Relaxed structures: Hf5AlC2

In Hf5AlC2, every Hf atom was replaced by Ti, V or Ta. Each began in the structure of Hf5AlC2, and the atoms and the lattice relaxed within its symmetry.

Ti5AlC2 (P-6m2), relaxed in PBEsol (Quantum ESPRESSO):
{"group": "P-6m2", "cell": {"a": 3.01, "c": 13.964}, "sites": [["Al", "1e", "2/3", "1/3", 0], ["C", "2g", 0, 0, 0.2447], ["Ti", "1d", "1/3", "2/3", 0.5], ["Ti", "2h", "1/3", "2/3", 0.1638], ["Ti", "2i", "2/3", "1/3", 0.3312]]}

V5AlC2 (P-6m2), unstable to distortion according to a learned potential, relaxed in PBEsol (Quantum ESPRESSO):
{"group": "P-6m2", "cell": {"a": 2.832, "c": 13.264}, "sites": [["Al", "1e", "2/3", "1/3", 0], ["C", "2g", 0, 0, 0.2481], ["V", "1d", "1/3", "2/3", 0.5], ["V", "2h", "1/3", "2/3", 0.162], ["V", "2i", "2/3", "1/3", 0.3341]]}

Ta5AlC2 (P-6m2), unstable to distortion according to a learned potential, relaxed in PBEsol (Quantum ESPRESSO):
{"group": "P-6m2", "cell": {"a": 3.049, "c": 14.377}, "sites": [["Al", "1e", "2/3", "1/3", 0], ["C", "2g", 0, 0, 0.2426], ["Ta", "1d", "1/3", "2/3", 0.5], ["Ta", "2h", "1/3", "2/3", 0.1543], ["Ta", "2i", "2/3", "1/3", 0.3296]]}

Ta5AlC2 (P-6m2), held on the lattice of Hf5AlC2, relaxed in r2SCAN (VASP):
{"group": "P-6m2", "cell": {"a": 3.248, "c": 14.999}, "sites": [["Al", "1e", "2/3", "1/3", 0], ["C", "2g", 0, 0, 0.2435], ["Ta", "1d", "1/3", "2/3", 0.5], ["Ta", "2h", "1/3", "2/3", 0.1592], ["Ta", "2i", "2/3", "1/3", 0.3257]]}

Ta5AlC2 (P-6m2), held on the lattice of Hf5AlC2, relaxed in PBEsol (Quantum ESPRESSO):
{"group": "P-6m2", "cell": {"a": 3.227, "c": 14.946}, "sites": [["Al", "1e", "2/3", "1/3", 0], ["C", "2g", 0, 0, 0.2437], ["Ta", "1d", "1/3", "2/3", 0.5], ["Ta", "2h", "1/3", "2/3", 0.1603], ["Ta", "2i", "2/3", "1/3", 0.3255]]}
